Computed properties of ZnTlAlSe3Te (P1)

ZnTlAlSe3Te was modelled from ZnGaAlSe3Te (P1) by replacing Ga by Tl.

r2SCAN: meta-GGA DFT (our DFT code), gave the structure
G0W0@r2SCAN: many-body GW (VASP), at the r2SCAN geometry

Computing times, on virtual CPUs of a shared AMD EPYC server
Method | k-points | One run
r2SCAN (our DFT code) | 5×5×4 | 1.8 min on 1 CPU
SCAN (VASP) | 5×5×4 | not given
r2SCAN0 (VASP) | 3×3×3 | not given
HSE06 (VASP) | 3×3×3 | not given
G0W0@r2SCAN (VASP) | 3×3×3 | not given
evGW@r2SCAN (VASP) | 2×2×2 | not given
One run is the wall time to compute the 7-atom cell from scratch, at fixed geometry with those k-points, plus any analysis of its bands, orbitals and charges, which differs between methods.

The G0W0@r2SCAN gap is rough, as its basis and k-mesh aren't fully converged. Spin-orbit coupling is left out of the properties listed below, though the crystal holds Te and Tl.

{"space_group": "P1 (No. 1)", "abc_angstrom": [5.703, 5.722, 7.13], "angles": [112.17, 112.47, 90.83], "sites": [["Al", "1a", 0.4831, 0.5168, 0.003], ["Zn", "1a", 0.9972, 0.0016, 0.0009], ["Tl", "1a", 0.2313, 0.7468, 0.4904], ["Se", "1a", 0.1008, 0.61, 0.766], ["Se", "1a", 0.3841, 0.3526, 0.2351], ["Se", "1a", 0.8245, 0.8898, 0.2343], ["Te", "1a", 0.646, 0.1705, 0.7367]]}

Method | Band gap (eV) | Formation energy (eV/atom) | Volume per atom (Å³)
r2SCAN | 0.90 | −0.624 | 27.95
G0W0@r2SCAN | 1.46 | n/a | n/a

In r2SCAN the gap is direct; the valence edge is mainly Se p and Te p; the conduction edge is mainly Se p and Tl s. evGW@r2SCAN tends to overestimate gaps. The self-consistent evGW@r2SCAN in the program VASP gives a band gap of 1.53 eV. r2SCAN0 typically makes a semiconductor's gap 0.7 eV too wide. The hybrid r2SCAN0 in the program VASP disagrees on the band gap, giving 2.08 eV. LDA in the program GPAW disagrees on the band gap, giving 0.35 eV. TM in the program VASP has no result, as its relaxation didn't settle in 14 steps.

At 0 K, r2SCAN finds no imaginary vibration at the zone centre.